Computed properties of In3Al2Bi2 (C2/m)

This crystal was derived from In3Ga2Bi2 (C2/m) by replacing Ga by Al.

PBEsol: plane-wave DFT, gave the structure

Computing times, on virtual CPUs of a shared AMD EPYC server
Method | k-points | One run
PBEsol | 8×8×8 | 78 s on 1 CPU
One run is the wall time to compute the 7-atom cell from scratch, at fixed geometry with those k-points, plus any analysis of its bands, orbitals and charges, which differs between methods.

An atom moved by 0.9 Å as the cell relaxed, so its bonds may not be those that it was built with. The cell's proportions changed by 63% as it relaxed. PBEsol: This metal's shear constants change too much with the k-mesh or smearing to give. The density of states is a broadened average over interpolated bands, and can be 20% or more from the value at the Fermi level itself.

Formation energy (eV/atom): PBEsol gives 0.101
Volume per atom (Å³): PBEsol gives 25.47
Bulk modulus (GPa): PBEsol gives 52
Density of states at E_F (states/eV per atom): PBEsol gives 0.43
Highest phonon at Γ (cm⁻¹): PBEsol gives 327

It has no band gap in PBEsol, and the states at the Fermi level are mainly Bi p and In p. r2SCAN in a DFT program has no result, as it relaxes the crystal to another structure. The hybrid HSE06 in a DFT program has no result, as it relaxes the parent to another structure.

At 0 K, PBEsol finds no imaginary vibration at the zone centre. In PBEsol it is unstable against its elements.

{"space_group": "C2/m (No. 12)", "abc_angstrom": [15.419, 5.158, 4.487], "angles": [90, 92.58, 90], "sites": [["Al", "4i", 0.5504, 0, 0.2735], ["In", "2a", 0, 0, 0], ["In", "4i", 0.3062, 0, 0.0921], ["Bi", "4i", 0.1466, 0, 0.5172]]}